Relaxed structures: Ti5CuAl4

Films of Ti5CuAl4 with (101) faces were cut to different thicknesses. Each has the bulk's composition, and bare surfaces. Indices refer to the conventional cell of the ordered crystal (P4/mmm). On the tetragonal axes of the simpler crystal in which Al and Cu aren't told apart, (101) is of the type {501}. The in-plane lattice was held at the bulk's, and all atoms relaxed.

Ti5CuAl4 (P4/mmm), relaxed in PBEsol:
{"group": "P4/mmm", "cell": {"a": 2.791, "c": 19.706}, "sites": [["Al", "2h", 0.5, 0.5, 0.1032], ["Al", "2h", 0.5, 0.5, 0.3085], ["Cu", "1d", 0.5, 0.5, 0.5], ["Ti", "1a", 0, 0, 0], ["Ti", "2g", 0, 0, 0.2063], ["Ti", "2g", 0, 0, 0.4089]]}

The (101) surface of Ti5CuAl4 (P4/mmm), 5.5 Å film, relaxed in PBEsol:
20
Lattice="19.9078 0 0 0 2.7905 0 0 0 18.0222" pbc="T T F"
Ti 11.217 0 6.341
Ti 15.35 0 6.921
Al 2.009 1.395 6.856
Cu 9.153 1.395 7.317
Al 6.089 1.395 7.504
Ti 19.76 0 7.751
Al 13.113 1.395 7.817
Al 17.249 1.395 8.433
Ti 3.828 0 8.465
Ti 10.877 0 8.901
Ti 7.857 0 9.122
Ti 14.906 0 9.557
Al 1.485 1.395 9.589
Al 5.621 1.395 10.206
Ti 18.882 0 10.272
Al 12.645 1.395 10.518
Cu 9.581 1.395 10.705
Ti 3.384 0 11.101
Al 16.725 1.395 11.167
Ti 7.517 0 11.681

The (101) surface of Ti5CuAl4 (P4/mmm), 8.3 Å film, relaxed in PBEsol:
30
Lattice="19.9078 0 0 0 2.7905 0 0 0 20.7854" pbc="T T F"
Al 1.809 1.395 6.639
Ti 11.459 0 6.669
Ti 15.521 0 7.167
Al 5.759 1.395 7.184
Ti 19.583 0 7.67
Cu 9.507 1.395 7.711
Al 13.328 1.395 8.107
Ti 3.609 0 8.235
Ti 7.543 0 8.749
Al 17.348 1.395 8.666
Ti 11.14 0 9.248
Al 1.416 1.395 9.325
Ti 15.136 0 9.768
Al 5.398 1.395 9.892
Ti 19.125 0 10.393
Cu 9.171 1.395 10.393
Al 12.944 1.395 10.894
Ti 3.207 0 11.018
Ti 7.203 0 11.537
Al 16.926 1.395 11.46
Ti 10.8 0 12.037
Al 0.994 1.395 12.119
Ti 14.733 0 12.551
Al 5.015 1.395 12.678
Ti 18.667 0 13.115
Cu 8.835 1.395 13.074
Ti 2.822 0 13.618
Al 12.583 1.395 13.602
Ti 6.883 0 14.116
Al 16.534 1.395 14.146

The (101) surface of Ti5CuAl4 (P4/mmm), 8.3 Å film, relaxed in r2SCAN:
30
Lattice="20.0064 0 0 0 2.8097 0 0 0 20.7854" pbc="T T F"
Ti 11.549 0 6.638
Al 1.792 1.405 6.623
Ti 15.583 0 7.163
Al 5.799 1.405 7.165
Ti 19.664 0 7.656
Cu 9.581 1.405 7.686
Al 13.391 1.405 8.121
Ti 3.627 0 8.195
Ti 7.597 0 8.72
Al 17.419 1.405 8.672
Ti 11.203 0 9.251
Al 1.422 1.405 9.309
Ti 15.199 0 9.783
Al 5.435 1.405 9.864
Ti 19.22 0 10.393
Cu 9.217 1.405 10.393
Al 12.998 1.405 10.921
Ti 3.235 0 11.003
Ti 7.23 0 11.534
Al 17.012 1.405 11.476
Ti 10.836 0 12.065
Al 1.014 1.405 12.114
Ti 14.807 0 12.59
Al 5.042 1.405 12.665
Ti 18.775 0 13.13
Cu 8.853 1.405 13.099
Ti 2.85 0 13.622
Al 12.634 1.405 13.62
Ti 6.885 0 14.147
Al 16.642 1.405 14.162

The (101) surface of Ti5CuAl4 (P4/mmm), 11.1 Å film, relaxed in PBEsol:
40
Lattice="19.9078 0 0 0 2.7905 0 0 0 23.5486" pbc="T T F"
Ti 11.413 0 6.668
Al 1.838 1.395 6.657
Ti 15.524 0 7.17
Al 5.743 1.395 7.182
Ti 19.628 0 7.699
Cu 9.457 1.395 7.697
Al 13.309 1.395 8.085
Ti 3.623 0 8.267
Ti 7.504 0 8.747
Al 17.358 1.395 8.669
Ti 11.109 0 9.236
Al 1.44 1.395 9.361
Ti 15.123 0 9.771
Al 5.404 1.395 9.932
Ti 19.135 0 10.41
Cu 9.097 1.395 10.398
Al 12.919 1.395 10.854
Ti 3.222 0 11.064
Al 16.936 1.395 11.439
Ti 7.2 0 11.594
Ti 10.751 0 11.955
Al 1.015 1.395 12.11
Ti 14.729 0 12.485
Al 5.032 1.395 12.694
Ti 18.724 0 13.138
Cu 8.854 1.395 13.151
Al 12.547 1.395 13.617
Ti 2.828 0 13.778
Al 16.511 1.395 14.188
Ti 6.843 0 14.313
Ti 10.447 0 14.802
Al 0.593 1.395 14.88
Ti 14.328 0 15.281
Al 4.642 1.395 15.464
Ti 18.231 0 15.85
Cu 8.494 1.395 15.851
Ti 2.427 0 16.379
Al 12.209 1.395 16.367
Ti 6.538 0 16.881
Al 16.113 1.395 16.892

The (101) surface of Ti5CuAl4 (P4/mmm), 11.1 Å film, relaxed in r2SCAN:
40
Lattice="20.0064 0 0 0 2.8097 0 0 0 23.5486" pbc="T T F"
Ti 11.507 0 6.625
Al 1.811 1.405 6.624
Ti 15.596 0 7.153
Al 5.786 1.405 7.156
Ti 19.698 0 7.668
Cu 9.538 1.405 7.661
Al 13.38 1.405 8.086
Ti 3.635 0 8.212
Ti 7.563 0 8.711
Al 17.428 1.405 8.669
Ti 11.183 0 9.229
Al 1.44 1.405 9.331
Ti 15.188 0 9.781
Al 5.436 1.405 9.89
Ti 19.226 0 10.403
Cu 9.154 1.405 10.388
Al 12.979 1.405 10.874
Ti 3.242 0 11.033
Al 17.016 1.405 11.454
Ti 7.235 0 11.57
Ti 10.805 0 11.979
Al 1.024 1.405 12.095
Ti 14.798 0 12.515
Al 5.061 1.405 12.674
Ti 18.821 0 13.146
Cu 8.886 1.405 13.161
Al 12.604 1.405 13.658
Ti 2.852 0 13.767
Al 16.6 1.405 14.218
Ti 6.857 0 14.319
Ti 10.477 0 14.838
Al 0.612 1.405 14.88
Ti 14.405 0 15.337
Al 4.66 1.405 15.462
Ti 18.348 0 15.881
Cu 8.502 1.405 15.887
Ti 2.444 0 16.396
Al 12.255 1.405 16.393
Ti 6.533 0 16.924
Al 16.229 1.405 16.924
